Relaxed structures: HfSiO4

One point defect at a time was put into HfSiO4: O vacancy (next to 2 Si); Si vacancy; O interstitial. The perfect cell has 24 atoms. Its lattice was held, and the atoms relaxed.

A neutral O vacancy (next to 2 Si) in HfSiO4 (Cmmm), 24-atom cell, relaxed in PBEsol (VASP):
{"group": "Imm2", "cell": {"a": 6.329, "b": 11.781, "c": 6.501}, "sites": [["Hf", "2a", 0, 0, 0.4964], ["Hf", "2b", 0, 0.5, 0.5539], ["Hf", "4d", 0, 0.2432, 0.488], ["O", "2a", 0, 0, 0.1755], ["O", "2a", 0, 0, 0.8171], ["O", "2b", 0, 0.5, 0.8497], ["O", "4d", 0, 0.2333, 0.171], ["O", "4d", 0, 0.2422, 0.8097], ["O", "8e", 0.2173, 0.3777, 0.4875], ["O", "8e", 0.2433, 0.123, 0.5212], ["Si", "4d", 0, 0.1168, 0.992], ["Si", "4d", 0, 0.3483, 0.9863]]}

A neutral O interstitial in HfSiO4 (Cmmm), 24-atom cell, relaxed in PBEsol (VASP):
{"group": "C2/m", "cell": {"a": 9.074, "b": 11.781, "c": 6.329, "beta": 134.23}, "sites": [["Hf", "4e", 0.25, 0.25, 0], ["Hf", "4i", 0.2417, 0.5, 0.9653], ["O", "2d", 0, 0.5, 0.5], ["O", "4i", 0.0608, 0, 0.3184], ["O", "4i", 0.0885, 0.5, 0.3253], ["O", "8j", 0.0716, 0.2564, 0.3371], ["O", "8j", 0.2121, 0.1321, 0.1897], ["O", "8j", 0.2486, 0.378, 0.2123], ["Si", "8j", 0.2313, 0.1283, 0.4897]]}
